Crystal record: CrNb2TaC4 (R3m)

CrNb2TaC4 was modelled from VNb2TaC4 (R3m; itself made from TaC by substitution) by replacing V by Cr.

How was it computed?
We optimised the atoms and lattice with plane-wave PBE in VASP, keeping the symmetry. We then ran r2SCAN (VASP) on the result. For comparison we relaxed it with the machine-learned potential PET-OMat-S.

Computing times, on virtual CPUs of a shared server
Method | k-points | Work | Runs | Total CPU time
PBE (VASP) | 14×14×14 | 5 cells of 8 atoms, relaxed | 30 | 7.7 h
r2SCAN (VASP) | 14×14×14 | 5 cells of 8 atoms, fixed geometry | 13 | 3.6 h
PET-OMat-S | n/a | 5 cells of 8 atoms, relaxed, some with phonons and elastic constants | 248 | 4.6 min
This crystal was computed as one of a series. A total includes any relaxation, mostly from another method's geometry, and further runs for band edges, spin states, other properties or references, whose cells and meshes can differ.

The formation energy's elemental references include diamond-cubic C. The spins were started parallel, and another order may lie lower.

Where are the atoms?
The crystal is trigonal (R3m). Its primitive cell in JSON:
{"lattice_angstrom": [[0.0, -1.5714, -2.7217], [0.0, -3.1428, 0.0], [-9.9762, 1.5714, 0.9072]], "species": ["C", "C", "C", "C", "Cr", "Nb", "Nb", "Ta"], "fractional": [[0.6293, 0.6293, 0.8878], [0.8774, 0.8774, 0.6321], [0.123, 0.123, 0.3689], [0.3701, 0.3701, 0.1102], [0.0004, 0.0004, 0.0012], [0.4999, 0.4999, 0.4996], [0.7459, 0.7459, 0.2378], [0.2541, 0.2541, 0.7624]]}

What does the calculation predict?
Formation energy (eV/atom): PBE gives −0.426, PET-OMat-S gives −0.357
Spin moment per atom (μB): PBE gives 0.23, r2SCAN gives 0.28
Volume per atom (Å³): PBE gives 10.67, PET-OMat-S gives 10.74
Bulk modulus (GPa): PET-OMat-S gives 256

It has no band gap in PBE, and the states at the Fermi level are mainly Cr d and Nb d.

What is known of its stability?
At 0 K, PET-OMat-S finds no imaginary vibration in a supercell of 32 atoms.